Relaxed structures: Ga2O3

Biaxial strain was applied to Ga2O3 in the (0001) plane. Positive strain is tensile. The atoms and the rest of the lattice relaxed, so that the only stress is the imposed one.

Ga2O3 (R3m), relaxed in BEEF-vdW (VASP):
{"group": "R3m", "cell": {"a": 3.196, "c": 18.204}, "sites": [["Ga", "3a", 0, 0, 0.4999], ["Ga", "3a", 0, 0, 0.9999], ["O", "3a", 0, 0, 0.1141], ["O", "3a", 0, 0, 0.3356], ["O", "3a", 0, 0, 0.8886]]}

Ga2O3 (R3m), -0.5% biaxial strain in the (0001) plane, relaxed in r2SCAN (VASP):
{"group": "R3m", "cell": {"a": 3.135, "c": 17.965}, "sites": [["Ga", "3a", 0, 0, 0.5], ["Ga", "3a", 0, 0, 0.9999], ["O", "3a", 0, 0, 0.1114], ["O", "3a", 0, 0, 0.6644], ["O", "3a", 0, 0, 0.8861]]}

Ga2O3 (R3m), -0.5% biaxial strain in the (0001) plane, relaxed in PBEsol (Quantum ESPRESSO):
{"group": "R3m", "cell": {"a": 3.135, "c": 17.918}, "sites": [["Ga", "3a", 0, 0, 0], ["Ga", "3a", 0, 0, 0.4999], ["O", "3a", 0, 0, 0.114], ["O", "3a", 0, 0, 0.3357], ["O", "3a", 0, 0, 0.8886]]}

Ga2O3 (R3m), -0.5% biaxial strain in the (0001) plane, relaxed in BEEF-vdW (VASP):
{"group": "R3m", "cell": {"a": 3.18, "c": 18.258}, "sites": [["Ga", "3a", 0, 0, 0.4999], ["Ga", "3a", 0, 0, 0.9998], ["O", "3a", 0, 0, 0.114], ["O", "3a", 0, 0, 0.3357], ["O", "3a", 0, 0, 0.8887]]}

Ga2O3 (R3m), -0.5% biaxial strain in the (0001) plane, relaxed in optB88-vdW (SIESTA):
{"group": "R3m", "cell": {"a": 3.19, "c": 18.156}, "sites": [["Ga", "3a", 0, 0, 0.4999], ["Ga", "3a", 0, 0, 0], ["O", "3a", 0, 0, 0.1139], ["O", "3a", 0, 0, 0.3358], ["O", "3a", 0, 0, 0.8887]]}

Ga2O3 (R3m), -1% biaxial strain in the (0001) plane, relaxed in r2SCAN (VASP):
{"group": "R3m", "cell": {"a": 3.12, "c": 18.022}, "sites": [["Ga", "3a", 0, 0, 0.5], ["Ga", "3a", 0, 0, 0.9999], ["O", "3a", 0, 0, 0.1138], ["O", "3a", 0, 0, 0.3357], ["O", "3a", 0, 0, 0.8888]]}

Ga2O3 (R3m), -1% biaxial strain in the (0001) plane, relaxed in PBEsol (Quantum ESPRESSO):
{"group": "R3m", "cell": {"a": 3.119, "c": 17.977}, "sites": [["Ga", "3a", 0, 0, 0.0002], ["Ga", "3a", 0, 0, 0.5001], ["O", "3a", 0, 0, 0.1112], ["O", "3a", 0, 0, 0.6641], ["O", "3a", 0, 0, 0.8861]]}

Ga2O3 (R3m), -1% biaxial strain in the (0001) plane, relaxed in BEEF-vdW (VASP):
{"group": "R3m", "cell": {"a": 3.164, "c": 18.313}, "sites": [["Ga", "3a", 0, 0, 0.4999], ["Ga", "3a", 0, 0, 0.9995], ["O", "3a", 0, 0, 0.114], ["O", "3a", 0, 0, 0.3359], ["O", "3a", 0, 0, 0.8889]]}

Ga2O3 (R3m), -1% biaxial strain in the (0001) plane, relaxed in optB88-vdW (SIESTA):
{"group": "R3m", "cell": {"a": 3.174, "c": 18.207}, "sites": [["Ga", "3a", 0, 0, 0.4999], ["Ga", "3a", 0, 0, 0.9998], ["O", "3a", 0, 0, 0.1137], ["O", "3a", 0, 0, 0.3359], ["O", "3a", 0, 0, 0.8888]]}

Ga2O3 (R3m), -1.5% biaxial strain in the (0001) plane, relaxed in r2SCAN (VASP):
{"group": "R3m", "cell": {"a": 3.104, "c": 18.077}, "sites": [["Ga", "3a", 0, 0, 0.5], ["Ga", "3a", 0, 0, 0.9998], ["O", "3a", 0, 0, 0.1137], ["O", "3a", 0, 0, 0.3358], ["O", "3a", 0, 0, 0.889]]}

Ga2O3 (R3m), -1.5% biaxial strain in the (0001) plane, relaxed in PBEsol (Quantum ESPRESSO):
{"group": "R3m", "cell": {"a": 3.103, "c": 18.036}, "sites": [["Ga", "3a", 0, 0, 0.0005], ["Ga", "3a", 0, 0, 0.5002], ["O", "3a", 0, 0, 0.111], ["O", "3a", 0, 0, 0.6638], ["O", "3a", 0, 0, 0.8862]]}

Ga2O3 (R3m), -1.5% biaxial strain in the (0001) plane, relaxed in BEEF-vdW (VASP):
{"group": "R3m", "cell": {"a": 3.148, "c": 18.38}, "sites": [["Ga", "3a", 0, 0, 0.0013], ["Ga", "3a", 0, 0, 0.5005], ["O", "3a", 0, 0, 0.1108], ["O", "3a", 0, 0, 0.6633], ["O", "3a", 0, 0, 0.8859]]}

Ga2O3 (R3m), -1.5% biaxial strain in the (0001) plane, relaxed in optB88-vdW (SIESTA):
{"group": "R3m", "cell": {"a": 3.157, "c": 18.258}, "sites": [["Ga", "3a", 0, 0, 0.4998], ["Ga", "3a", 0, 0, 0.9996], ["O", "3a", 0, 0, 0.1136], ["O", "3a", 0, 0, 0.3361], ["O", "3a", 0, 0, 0.889]]}

Ga2O3 (R3m), -1.5% biaxial strain in the (0001) plane, other dimensions held, relaxed in r2SCAN (VASP):
{"group": "R3m", "cell": {"a": 3.104, "c": 17.916}, "sites": [["Ga", "3a", 0, 0, 0.0001], ["Ga", "3a", 0, 0, 0.5001], ["O", "3a", 0, 0, 0.1137], ["O", "3a", 0, 0, 0.3356], ["O", "3a", 0, 0, 0.8888]]}

Ga2O3 (R3m), -1.5% biaxial strain in the (0001) plane, other dimensions held, relaxed in PBEsol (Quantum ESPRESSO):
{"group": "R3m", "cell": {"a": 3.103, "c": 17.863}, "sites": [["Ga", "3a", 0, 0, 0.0001], ["Ga", "3a", 0, 0, 0.5001], ["O", "3a", 0, 0, 0.1112], ["O", "3a", 0, 0, 0.6642], ["O", "3a", 0, 0, 0.8862]]}

Ga2O3 (R3m), -1.5% biaxial strain in the (0001) plane, other dimensions held, relaxed in BEEF-vdW (VASP):
{"group": "R3m", "cell": {"a": 3.148, "c": 18.204}, "sites": [["Ga", "3a", 0, 0, 0.0002], ["Ga", "3a", 0, 0, 0.5], ["O", "3a", 0, 0, 0.1111], ["O", "3a", 0, 0, 0.6643], ["O", "3a", 0, 0, 0.8862]]}

Ga2O3 (R3m), -1.5% biaxial strain in the (0001) plane, other dimensions held, relaxed in optB88-vdW (SIESTA):
{"group": "R3m", "cell": {"a": 3.157, "c": 18.108}, "sites": [["Ga", "3a", 0, 0, 0], ["Ga", "3a", 0, 0, 0.5], ["O", "3a", 0, 0, 0.1136], ["O", "3a", 0, 0, 0.3357], ["O", "3a", 0, 0, 0.8888]]}
